Computed properties of MgInP2C2 (Pmm2)

This crystal was derived from MgAlB2C2 (Pmm2; itself made from MgB2 by substitution) by replacing Al by In, then replacing B by P.

Structure relaxed by PBEsol in the program VASP. Relaxed separately: the machine-learned potential PET-MAD-S 1.6.

Computing times, on virtual CPUs of a shared server
Method | k-points | One run
PBEsol (VASP) | 15×8×8 | 2.7 min on 1 CPU
rSCAN (VASP) | 15×8×8 | 6.1 min on 2 CPUs
PET-MAD-S 1.6 | n/a | under 1 s on 1 CPU
One run is the wall time to compute the 6-atom cell from scratch, at fixed geometry with those k-points, plus any analysis of its bands, orbitals and charges, which differs between methods.

An atom moved by 1.9 Å as the cell relaxed, so its bonds may not be those that it was built with. The cell's proportions changed by 47% as it relaxed. A machine-learned potential finds that this structure, once disturbed, distorts and gains at least 151 meV per atom. The density of states is a broadened average over interpolated bands, and can be 20% or more from the value at the Fermi level itself. The formation energy's elemental references include diamond-cubic C and orthorhombic P.

data_MgInP2C2
_symmetry_space_group_name_H-M 'Pmm2'
_symmetry_Int_Tables_number 25
_cell_length_a 2.591
_cell_length_b 5.376
_cell_length_c 7.142
_cell_angle_alpha 90
_cell_angle_beta 90
_cell_angle_gamma 90
loop_
_atom_site_label
_atom_site_fract_x
_atom_site_fract_y
_atom_site_fract_z
P1 0.5 0.5 0.8441
P2 0 0.5 0.2411
C1 0.5 0.5 0.5927
C2 0 0.5 0.497
Mg1 0.5 0 0.9589
In1 0 0 0.3662

At 0 K, PET-MAD-S 1.6 finds it unstable, with imaginary vibration at the zone centre (down to 36i cm⁻¹). In PBEsol it is unstable against its elements.

Formation energy (eV/atom): PBEsol gives 0.345, PET-MAD-S 1.6 gives 0.364
Volume per atom (Å³): PBEsol gives 16.58, PET-MAD-S 1.6 gives 17.06
Density of states at E_F (states/eV per atom): PBEsol gives 0.29

It has no band gap in PBEsol. With 20×10×11 k-points in place of 15×8×8, PBEsol gives a density of states at E_F of 0.25 states/eV per atom. Local-orbital LDA in the program CP2K has no result, as its relaxation didn't settle in 14 steps.